Relaxed structures: Ga5PAs4

In Ga5PAs4, one As atom in 12 (site 3 of 4) was replaced by Sn or Sb. All runs used one cell of 30 atoms, in which the atoms and the lattice relaxed.

Sn substituting for As (site 3 of 4) in Ga5PAs4 (Cm), 1 in 12, relaxed in PBEsol (VASP):
30
Lattice="-0.0027 6.9075 -0.0002 5.9807 -3.4561 -0.0002 -1.9917 -1.1499 -16.3392" pbc="T T T"
As 3.988 -2.33 -15.584
As 1.971 1.164 -15.584
As 0.017 4.616 -15.583
Ga 3.992 -2.388 -13.138
Ga 1.923 1.196 -13.138
Ga 0.072 4.648 -13.138
As 0.003 0 -12.229
Sn 3.986 -0.002 -12.199
As 1.993 3.456 -12.229
Ga 0.001 -0.001 -9.747
Ga 1.992 3.454 -9.747
Ga 3.988 0 -9.646
As 1.981 -1.159 -8.878
As 0.013 2.293 -8.878
As 3.984 2.318 -8.878
Ga 1.98 -1.16 -6.429
Ga 0.017 2.291 -6.429
Ga 3.984 2.322 -6.429
P 3.988 -2.291 -5.699
P 2.004 1.144 -5.699
P -0.012 4.599 -5.714
Ga -0.006 4.602 -3.363
Ga 3.987 -2.299 -3.342
Ga 1.997 1.148 -3.342
As -0.001 -0.009 -2.528
As 3.993 0.002 -2.514
As 1.984 3.457 -2.528
Ga 3.999 0.006 -0.069
Ga 1.978 3.46 -0.079
Ga -0.003 6.892 -0.079

Sb substituting for As (site 3 of 4) in Ga5PAs4 (Cm), 1 in 12, relaxed in PBEsol (VASP):
30
Lattice="-0.0012 6.919 -0.0004 5.9914 -3.4605 -0.0004 -1.9949 -1.1518 -16.2846" pbc="T T T"
As 3.996 -2.322 -15.526
As 1.985 1.162 -15.526
As 0.013 4.621 -15.526
Ga 3.996 -2.423 -13.081
Ga 1.897 1.212 -13.081
Ga 0.101 4.672 -13.083
As 0.002 0 -12.192
Sb 3.995 0 -12.196
As 1.998 3.461 -12.192
Ga 0 -0.001 -9.725
Ga 1.996 3.459 -9.725
Ga 3.994 0 -9.604
As 1.982 -1.162 -8.865
As 0.015 2.296 -8.865
As 3.992 2.325 -8.865
Ga 1.987 -1.159 -6.412
Ga 0.013 2.298 -6.412
Ga 3.993 2.321 -6.413
P 3.995 -2.298 -5.686
P 2.005 1.149 -5.686
P -0.007 4.609 -5.697
Ga 3.996 -2.302 -3.327
Ga 2.002 1.152 -3.327
Ga -0.002 4.612 -3.344
As 0.002 -0.006 -2.512
As 4.002 0.004 -2.503
As 1.992 3.463 -2.513
Ga 0 -0.006 -0.064
Ga 3.999 0.002 -0.058
Ga 1.991 3.462 -0.064
